Relaxed structures: Sr2Au4InGa3

One point defect at a time was put into Sr2Au4InGa3: Ga vacancy (4-fold site); Sr vacancy; Au vacancy (site 3 of 3). The perfect cell has 30 atoms. Its lattice was held, and the atoms relaxed.

A neutral Ga vacancy (4-fold site) in Sr2Au4InGa3 (P-4m2), 30-atom cell, relaxed in r2SCAN:
{"group": "C222", "cell": {"a": 6.389, "b": 19.167, "c": 10.867}, "sites": [["Au", "2a", 0, 0, 0], ["Au", "2b", 0, 0.5, 0], ["Au", "4g", 0, 0.1646, 0], ["Au", "4g", 0, 0.337, 0], ["Au", "4k", 0.25, 0.25, 0.6485], ["Au", "8l", 0.2261, 0.4094, 0.3535], ["Ga", "4h", 0, 0.3272, 0.5], ["Ga", "4k", 0.25, 0.25, 0.885], ["Ga", "8l", 0.249, 0.0811, 0.1219], ["In", "2c", 0, 0.5, 0.5], ["In", "4h", 0, 0.1641, 0.5], ["Sr", "4k", 0.25, 0.25, 0.2354], ["Sr", "8l", 0.2429, 0.0822, 0.7551]]}

A neutral Ga vacancy (4-fold site) in Sr2Au4InGa3 (P-4m2), 30-atom cell, relaxed in PBEsol:
{"group": "C222", "cell": {"a": 6.331, "b": 18.993, "c": 10.822}, "sites": [["Au", "2a", 0, 0, 0], ["Au", "2b", 0, 0.5, 0], ["Au", "4g", 0, 0.1653, 0], ["Au", "4g", 0, 0.3361, 0], ["Au", "4k", 0.25, 0.25, 0.6472], ["Au", "8l", 0.2263, 0.4098, 0.3527], ["Ga", "4h", 0, 0.3277, 0.5], ["Ga", "4k", 0.25, 0.25, 0.8824], ["Ga", "8l", 0.2492, 0.0817, 0.1219], ["In", "2c", 0, 0.5, 0.5], ["In", "4h", 0, 0.1631, 0.5], ["Sr", "4k", 0.25, 0.25, 0.2366], ["Sr", "8l", 0.243, 0.0821, 0.7557]]}

A neutral Sr vacancy in Sr2Au4InGa3 (P-4m2), 30-atom cell, relaxed in r2SCAN:
29
Lattice="4.5177 -4.5177 0 4.5177 9.0355 0 0 0 10.8674" pbc="T T T"
Au 4.518 0 0.011
Au 2.259 2.259 0.002
Au 6.85 2.314 0.008
Au 8.979 4.448 0.004
Au 4.574 4.588 0.004
Au 6.704 6.722 0.008
Ga 2.198 -0.059 1.292
Ga 2.319 4.577 1.292
Ga 6.777 4.518 1.422
Sr 4.514 -2.271 2.605
Sr 4.521 2.271 2.605
Au 6.726 -0.068 3.824
Au 2.309 0.068 3.824
Au 6.777 4.518 3.95
In 2.268 -2.192 5.371
Ga 0.033 0.018 5.38
In 6.768 2.192 5.371
Ga 4.484 4.5 5.38
Ga 4.518 0 5.455
In 2.259 2.259 5.482
Au 4.518 6.777 6.913
Au 4.511 -2.22 7.066
Au 4.524 2.22 7.066
Sr 6.777 4.518 8.164
Sr 2.246 0.001 8.271
Sr 2.271 4.516 8.271
Ga 4.518 6.777 9.47
Ga 4.478 -2.291 9.632
Ga 4.557 2.291 9.632

A neutral Sr vacancy in Sr2Au4InGa3 (P-4m2), 30-atom cell, relaxed in PBEsol:
29
Lattice="4.4767 -4.4767 0 4.4767 8.9533 0 0 0 10.822" pbc="T T T"
Au 4.477 0 0.014
Au 2.238 2.238 0.006
Au 6.782 2.295 0.004
Au 8.895 4.412 0.001
Au 4.535 4.541 0.001
Au 6.648 6.658 0.004
Ga 2.176 -0.061 1.296
Ga 2.3 4.537 1.296
Ga 6.715 4.477 1.428
Sr 4.476 -2.247 2.596
Sr 4.478 2.247 2.596
Au 6.664 -0.068 3.808
Au 2.289 0.068 3.808
Au 6.715 4.477 3.931
In 2.251 -2.173 5.352
Ga 0.033 0.021 5.361
Ga 4.477 0 5.432
In 6.703 2.173 5.352
Ga 4.444 4.456 5.361
In 2.238 2.238 5.46
Au 4.477 6.715 6.89
Au 4.47 -2.202 7.035
Au 4.483 2.202 7.035
Sr 6.715 4.477 8.13
Sr 2.226 0.002 8.234
Sr 2.25 4.475 8.234
Ga 4.477 6.715 9.422
Ga 4.441 -2.268 9.576
Ga 4.512 2.268 9.576

A neutral Au vacancy (site 3 of 3) in Sr2Au4InGa3 (P-4m2), 30-atom cell, relaxed in r2SCAN:
29
Lattice="4.5177 -4.5177 0 4.5177 9.0355 0 0 0 10.8674" pbc="T T T"
Au 2.363 -2.194 0.016
Au 6.672 2.194 0.016
Ga 6.777 4.518 1.237
Ga 2.294 0.046 1.362
Ga 6.742 -0.046 1.362
Sr 4.518 6.777 2.544
Sr 4.503 -2.231 2.68
Sr 4.533 2.231 2.68
Au 6.777 4.518 3.811
Au 2.243 -0.053 3.931
Au 6.792 0.053 3.931
Ga 4.518 0 5.436
Ga 4.568 4.515 5.371
Ga 8.985 4.52 5.371
In 2.259 2.259 5.467
In 7.172 2.298 5.596
In 6.381 6.738 5.596
Au 4.369 -2.311 6.857
Au 4.667 2.311 6.857
Sr 2.242 0.004 8.209
Sr 2.276 4.514 8.209
Sr 6.777 4.518 8.324
Ga 4.557 -2.206 9.434
Ga 4.478 2.206 9.434
Ga 4.518 6.777 9.749
Au 4.518 0 10.838
Au 2.259 2.259 10.839
Au 0.063 0.108 10.859
Au 4.455 4.409 10.859

A neutral Au vacancy (site 3 of 3) in Sr2Au4InGa3 (P-4m2), 30-atom cell, relaxed in PBEsol:
29
Lattice="4.4767 -4.4767 0 4.4767 8.9533 0 0 0 10.822" pbc="T T T"
Au 2.325 -2.174 0.006
Au 6.628 2.174 0.006
Ga 6.715 4.477 1.238
Ga 2.267 0.041 1.37
Ga 6.686 -0.041 1.37
Sr 4.477 6.715 2.534
Sr 4.459 -2.212 2.665
Sr 4.494 2.212 2.665
Au 6.715 4.477 3.797
Au 2.225 -0.058 3.916
Au 6.728 0.058 3.916
Ga 4.527 4.454 5.35
Ga 8.903 4.499 5.35
Ga 4.477 0 5.416
In 2.238 2.238 5.446
In 7.119 2.275 5.586
In 6.311 6.678 5.586
Au 4.325 -2.281 6.843
Au 4.628 2.281 6.843
Sr 2.227 0.013 8.175
Sr 2.25 4.464 8.175
Sr 6.715 4.477 8.288
Ga 4.51 -2.19 9.395
Ga 4.443 2.19 9.395
Ga 4.477 6.715 9.636
Au 4.477 0 10.803
Au 0.062 0.092 10.805
Au 2.238 2.238 10.8
Au 4.415 4.385 10.805
